Computed properties of La2Ni2Au3 (C2/m)

This crystal was modelled from La2Pd2Au3 (C2/m) by replacing Pd by Ni.

VASP relaxed the cell in r2SCAN, with PBE PAW potentials (Ni, La, Au), a 500 eV cutoff, Gaussian smearing of 0.1 eV. A copy was also relaxed with PBEsol (Quantum ESPRESSO) and the machine-learned potential MACE-MPA-0.

Computing times, on virtual CPUs of a shared Intel Xeon server
Method | k-points | One run
r2SCAN (VASP) | 9×9×6 | not given
PBEsol (Quantum ESPRESSO) | 9×9×6 | 7.5 min on 8 CPUs
TASK (VASP) | 9×9×6 | not given
MACE-MPA-0 | n/a | under 1 s on 1 CPU
One run is the wall time to compute the 7-atom cell from scratch, at fixed geometry with those k-points, plus any analysis of its bands, orbitals and charges, which differs between methods.

The properties listed below are for a state with no moment on Ni. The density of states is a broadened average over interpolated bands, and can be 20% or more from the value at the Fermi level itself.

The crystal is monoclinic (C2/m). Its primitive cell in extended XYZ format, in Å:
7
Lattice="-1.8621 4.5453 -2.1378 -1.8621 4.5453 2.1378 7.2524 -0.1252 0" pbc="T T T"
Ni 4.502 3.17 0
Ni -0.974 5.795 0
La 0.326 3.306 0
La 3.202 5.659 0
Au 0 0 0
Au 2.699 1.159 0
Au 0.829 7.806 0

Formation energy (eV/atom): r2SCAN gives −0.599, PBEsol gives −0.552, MACE-MPA-0 gives −0.574
Volume per atom (Å³): r2SCAN gives 19.99, PBEsol gives 19.32, MACE-MPA-0 gives 20.48
Bulk modulus (GPa): MACE-MPA-0 gives 86
Density of states at E_F (states/eV per atom): r2SCAN gives 0.47, PBEsol gives 0.49

It has no band gap in r2SCAN.

At 0 K, MACE-MPA-0 finds no imaginary vibration in a supercell of 56 atoms.